Cubic MnFe2In from first principles

This crystal was modelled from MnCu2Ga (Fm-3m) by replacing Cu by Fe, then replacing Ga by In.

The geometry is from r2SCAN (our DFT code, 500 eV cutoff) under symmetry constraints. Values from the hybrid HSE06 (our DFT code) and PBEsol (VASP) follow a separate relaxation.

Computing times, on virtual CPUs of a shared AMD EPYC server
Method | k-points | One run
r2SCAN (our DFT code) | 11×11×11 | 35 s on 1 CPU
r2SCAN (VASP) | 11×11×11 | not given
PBEsol (VASP) | 11×11×11 | not given
LAK (VASP) | 11×11×11 | not given
MS-B86bl (VASP) | 11×11×11 | not given
HSE06 (our DFT code) | 9×9×9 | 92 s on 8 CPUs
PBEsol+DMFT (w2dynamics) | 18×18×18 | not given
One run is the wall time to compute the 4-atom cell from scratch, at fixed geometry with those k-points, plus any analysis of its bands, orbitals and charges, which differs between methods. DMFT's k-points and times are for primitive cells, which can have fewer atoms, and one run covers its bands and all the iterations of its loop.

r2SCAN tends to overstate a metal's moments. The formation energy's elemental references include antiferromagnetic fcc Mn. HSE06 tends to make a metal's bands too wide and its moments too large, so a GGA is often nearer to measurement. The density of states is a broadened average over interpolated bands, and can be 20% or more from the value at the Fermi level itself. Bulk MnFe2In was computed with parallel spins. At its relaxed geometry under PBEsol, the lower of two antiparallel starts ends about 15 meV per magnetic atom lower, so the moment, gap and stability given are not the ground state's. That test may not hold for r2SCAN, which finds much larger moments.

{"space_group": "Fm-3m (No. 225)", "abc_angstrom": [6.133, 6.133, 6.133], "angles": [90, 90, 90], "sites": [["Mn", "4a", 0, 0, 0], ["Fe", "8c", 0.25, 0.25, 0.25], ["In", "4b", 0, 0, 0.5]]}

Property | r2SCAN | HSE06 | PBEsol
Formation energy (eV/atom) | 0.258 | 0.294 | 0.281
Spin moment per atom (μB) | 2.15 | 2.63 | 1.59
Volume per atom (Å³) | 14.42 | 16.03 | 13.19
Density of states at E_F (states/eV per atom) | 1.21 | 0.62 | 1.47
Highest phonon at Γ (cm⁻¹) | 188 | n/a | 261

It has no band gap in r2SCAN, and the states at the Fermi level are mainly Fe d and Mn d. It has none in HSE06 either. In VASP, r2SCAN gives a highest TO phonon at Γ of 257 cm⁻¹. LDA in our DFT code disagrees on the spin moment per atom, giving 0.52 μB. Dynamical mean-field theory (PBEsol+DMFT in w2dynamics; U = 6.6 eV and J = 0.82 eV on Fe d; U = 6 eV and J = 0.76 eV on Mn d) describes the paramagnet at 600 K. Such results depend on U and J. The paramagnet is a metal whose carriers scatter off the localised d electrons of Mn, so no mass enhancement is given. It has unscreened d moments of up to 3.4 μB.

At 0 K, r2SCAN finds it unstable in this magnetic order, though r2SCAN in the program VASP finds no imaginary vibration at the zone centre. In r2SCAN it is unstable against its elements.